Relaxed structures: BaZn2Sb2

Films of BaZn2Sb2 were cut with (11-20) or (10-11) faces. Each has the bulk's composition, and bare surfaces. Indices refer to the conventional cell of the ordered crystal (P-3m1). The in-plane lattice was held at the bulk's, and all atoms relaxed.

BaZn2Sb2 (P-3m1), relaxed in r2SCAN+SOC (our DFT code):
{"group": "P-3m1", "cell": {"a": 4.577, "c": 8.015}, "sites": [["Ba", "1a", 0, 0, 0], ["Sb", "2d", "1/3", "2/3", 0.7164], ["Zn", "2d", "1/3", "2/3", 0.3677]]}

The (11-20) surface of BaZn2Sb2 (P-3m1), 9.1 Å film, relaxed in r2SCAN (our DFT code):
20
Lattice="8.0198 0 0 0 7.9246 0 0 0 19.8014" pbc="T T F"
Sb 2.325 1.343 6.332
Sb 5.695 6.582 6.332
Ba 0 3.962 6.449
Zn 4.856 1.087 6.988
Zn 3.164 6.838 6.988
Ba 0 0 8.574
Zn 2.897 2.553 8.688
Zn 5.123 5.372 8.688
Sb 5.811 2.734 8.8
Sb 2.209 5.19 8.8
Sb 2.209 1.228 11.001
Sb 5.811 6.696 11.001
Zn 5.123 1.41 11.114
Zn 2.897 6.515 11.114
Ba 0 3.962 11.227
Zn 3.164 2.876 12.813
Zn 4.856 5.049 12.813
Ba 0 0 13.353
Sb 5.695 2.62 13.47
Sb 2.325 5.305 13.47

The (11-20) surface of BaZn2Sb2 (P-3m1), 9.1 Å film, relaxed in PBEsol (GPAW):
20
Lattice="7.8787 0 0 0 7.8511 0 0 0 19.8014" pbc="T T F"
Sb 2.269 1.326 6.338
Sb 5.609 6.525 6.338
Ba 0 3.926 6.5
Zn 4.786 1.086 7.004
Zn 3.093 6.766 7.004
Ba 0 0 8.58
Zn 2.844 2.51 8.687
Zn 5.034 5.341 8.687
Sb 5.711 2.722 8.822
Sb 2.168 5.129 8.822
Sb 2.168 1.204 10.979
Sb 5.711 6.647 10.979
Zn 5.034 1.415 11.114
Zn 2.844 6.436 11.114
Ba 0 3.926 11.221
Zn 3.093 2.84 12.798
Zn 4.786 5.011 12.798
Ba 0 0 13.301
Sb 5.609 2.6 13.464
Sb 2.269 5.251 13.464

The (11-20) surface of BaZn2Sb2 (P-3m1), 9.1 Å film, relaxed in r2SCAN+SOC (our DFT code):
20
Lattice="8.0149 0 0 0 7.9269 0 0 0 19.8014" pbc="T T F"
Sb 2.323 1.344 6.332
Sb 5.692 6.583 6.332
Ba 0 3.963 6.449
Zn 4.854 1.087 6.987
Zn 3.161 6.84 6.987
Ba 0 0 8.574
Zn 2.896 2.554 8.688
Zn 5.119 5.373 8.688
Sb 5.808 2.734 8.801
Sb 2.207 5.192 8.801
Sb 2.207 1.229 11.001
Sb 5.808 6.698 11.001
Zn 5.119 1.41 11.113
Zn 2.896 6.517 11.113
Ba 0 3.963 11.227
Zn 3.161 2.877 12.814
Zn 4.854 5.05 12.814
Ba 0 0 13.353
Sb 5.692 2.619 13.47
Sb 2.323 5.308 13.47

The (10-11) surface of BaZn2Sb2 (P-3m1), 10.5 Å film, relaxed in r2SCAN (our DFT code):
15
Lattice="4.5752 0 0 -2.2876 8.9452 0 0 0 22.1408" pbc="T T F"
Zn 0 6.821 7.324
Sb 2.288 8.109 7.353
Ba 2.288 1.664 7.472
Sb 0 4.262 7.612
Zn 2.288 5.337 8.69
Zn 2.288 8.686 10.019
Sb 2.288 0.952 10.874
Ba 0 3.566 11.07
Sb 2.288 6.18 11.267
Zn 0 7.391 12.122
Zn 2.288 1.794 13.451
Sb 0 2.869 14.529
Ba 2.288 5.467 14.669
Zn 0 0.31 14.817
Sb 0 7.968 14.787

The (10-11) surface of BaZn2Sb2 (P-3m1), 10.5 Å film, relaxed in PBEsol (GPAW):
15
Lattice="4.5328 0 0 -2.2664 8.8024 0 0 0 22.1408" pbc="T T F"
Zn 0 6.668 7.405
Sb 2.266 7.947 7.405
Ba 2.266 1.587 7.541
Sb 0 4.122 7.628
Zn 2.266 5.206 8.693
Zn 2.266 8.563 10.038
Sb 2.266 0.945 10.899
Ba 0 3.509 11.07
Sb 2.266 6.072 11.242
Zn 0 7.257 12.103
Zn 2.266 1.811 13.448
Sb 0 2.896 14.512
Ba 2.266 5.43 14.599
Zn 0 0.349 14.736
Sb 0 7.873 14.736

The (10-11) surface of BaZn2Sb2 (P-3m1), 10.5 Å film, relaxed in r2SCAN+SOC (our DFT code):
15
Lattice="4.5766 0 0 -2.2883 8.9413 0 0 0 22.1408" pbc="T T F"
Zn 0 6.819 7.323
Sb 2.288 8.106 7.351
Ba 2.288 1.664 7.472
Sb 0 4.261 7.612
Zn 2.288 5.337 8.689
Zn 2.288 8.682 10.017
Sb 2.288 0.95 10.873
Ba 0 3.564 11.07
Sb 2.288 6.178 11.267
Zn 0 7.388 12.124
Zn 2.288 1.791 13.451
Sb 0 2.867 14.528
Ba 2.288 5.464 14.669
Zn 0 0.309 14.818
Sb 0 7.963 14.789
